Relaxed structures: SrPd2Ga

One point defect at a time was put into SrPd2Ga: Sr vacancy; H interstitial. The perfect cell has 32 atoms. Its lattice was held, and the atoms relaxed.

SrPd2Ga (P63/mmc), relaxed in r2SCAN+SOC:
{"group": "P6_3/mmc", "cell": {"a": 4.376, "c": 10.533}, "sites": [["Ga", "2a", 0, 0, 0], ["Pd", "4f", "1/3", "2/3", 0.0501], ["Sr", "2d", "1/3", "2/3", 0.75]]}

A neutral Sr vacancy in SrPd2Ga (P63/mmc), 32-atom cell, relaxed in r2SCAN:
{"group": "P-6m2", "cell": {"a": 8.752, "c": 10.529}, "sites": [["Ga", "2h", "1/3", "2/3", 0.2499], ["Ga", "6n", 0.3334, 0.1667, 0.2494], ["Pd", "2g", 0, 0, 0.291], ["Pd", "2i", "2/3", "1/3", 0.1975], ["Pd", "6n", 0.1677, 0.3354, 0.202], ["Pd", "6n", 0.5006, 0.0012, 0.3015], ["Sr", "1f", "2/3", "1/3", 0.5], ["Sr", "3j", 0.0007, 0.5003, 0], ["Sr", "3k", 0.164, 0.3281, 0.5]]}

A neutral Sr vacancy in SrPd2Ga (P63/mmc), 32-atom cell, relaxed in PBEsol:
{"group": "P-6m2", "cell": {"a": 8.704, "c": 10.328}, "sites": [["Ga", "2h", "1/3", "2/3", 0.2515], ["Ga", "6n", 0.3333, 0.1667, 0.2478], ["Pd", "2g", 0, 0, 0.2897], ["Pd", "2i", "2/3", "1/3", 0.1953], ["Pd", "6n", 0.1679, 0.3358, 0.2], ["Pd", "6n", 0.5007, 0.0014, 0.3032], ["Sr", "1f", "2/3", "1/3", 0.5], ["Sr", "3j", 0.0019, 0.501, 0], ["Sr", "3k", 0.1633, 0.3266, 0.5]]}

A neutral Sr vacancy in SrPd2Ga (P63/mmc), 32-atom cell, relaxed in r2SCAN+SOC:
{"group": "P-6m2", "cell": {"a": 8.751, "c": 10.533}, "sites": [["Ga", "2h", "1/3", "2/3", 0.2499], ["Ga", "6n", 0.3334, 0.1667, 0.2494], ["Pd", "2g", 0, 0, 0.2909], ["Pd", "2i", "2/3", "1/3", 0.1977], ["Pd", "6n", 0.1677, 0.3354, 0.2022], ["Pd", "6n", 0.5006, 0.0012, 0.3014], ["Sr", "1f", "2/3", "1/3", 0.5], ["Sr", "3j", 0.0007, 0.5003, 0], ["Sr", "3k", 0.164, 0.3281, 0.5]]}

A neutral H interstitial in SrPd2Ga (P63/mmc), 32-atom cell, relaxed in r2SCAN:
{"group": "P-6m2", "cell": {"a": 8.752, "c": 10.529}, "sites": [["Ga", "2g", 0, 0, 0.2499], ["Ga", "6n", 0.5006, 0.0012, 0.2488], ["H", "1f", "2/3", "1/3", 0.5], ["Pd", "2h", "1/3", "2/3", 0.2004], ["Pd", "2i", "2/3", "1/3", 0.3202], ["Pd", "6n", 0.1664, 0.3327, 0.2981], ["Pd", "6n", 0.3374, 0.1687, 0.1988], ["Sr", "1d", "1/3", "2/3", 0.5], ["Sr", "1e", "2/3", "1/3", 0], ["Sr", "3j", 0.1669, 0.3338, 0], ["Sr", "3k", 0.3247, 0.1624, 0.5]]}

A neutral H interstitial in SrPd2Ga (P63/mmc), 32-atom cell, relaxed in PBEsol:
{"group": "P-6m2", "cell": {"a": 8.704, "c": 10.328}, "sites": [["Ga", "2g", 0, 0, 0.249], ["Ga", "6n", 0.5007, 0.0014, 0.2492], ["H", "1f", "2/3", "1/3", 0.5], ["Pd", "2h", "1/3", "2/3", 0.199], ["Pd", "2i", "2/3", "1/3", 0.3196], ["Pd", "6n", 0.1663, 0.3327, 0.3], ["Pd", "6n", 0.3368, 0.1684, 0.1968], ["Sr", "1d", "1/3", "2/3", 0.5], ["Sr", "1e", "2/3", "1/3", 0], ["Sr", "3j", 0.1671, 0.3342, 0], ["Sr", "3k", 0.3243, 0.1622, 0.5]]}

A neutral H interstitial in SrPd2Ga (P63/mmc), 32-atom cell, relaxed in r2SCAN+SOC:
{"group": "P-6m2", "cell": {"a": 8.751, "c": 10.533}, "sites": [["Ga", "2g", 0, 0, 0.2498], ["Ga", "6n", 0.5006, 0.0012, 0.2488], ["H", "1f", "2/3", "1/3", 0.5], ["Pd", "2h", "1/3", "2/3", 0.2005], ["Pd", "2i", "2/3", "1/3", 0.3202], ["Pd", "6n", 0.1664, 0.3327, 0.298], ["Pd", "6n", 0.3374, 0.1687, 0.199], ["Sr", "1d", "1/3", "2/3", 0.5], ["Sr", "1e", "2/3", "1/3", 0], ["Sr", "3j", 0.1669, 0.3338, 0], ["Sr", "3k", 0.3247, 0.1623, 0.5]]}
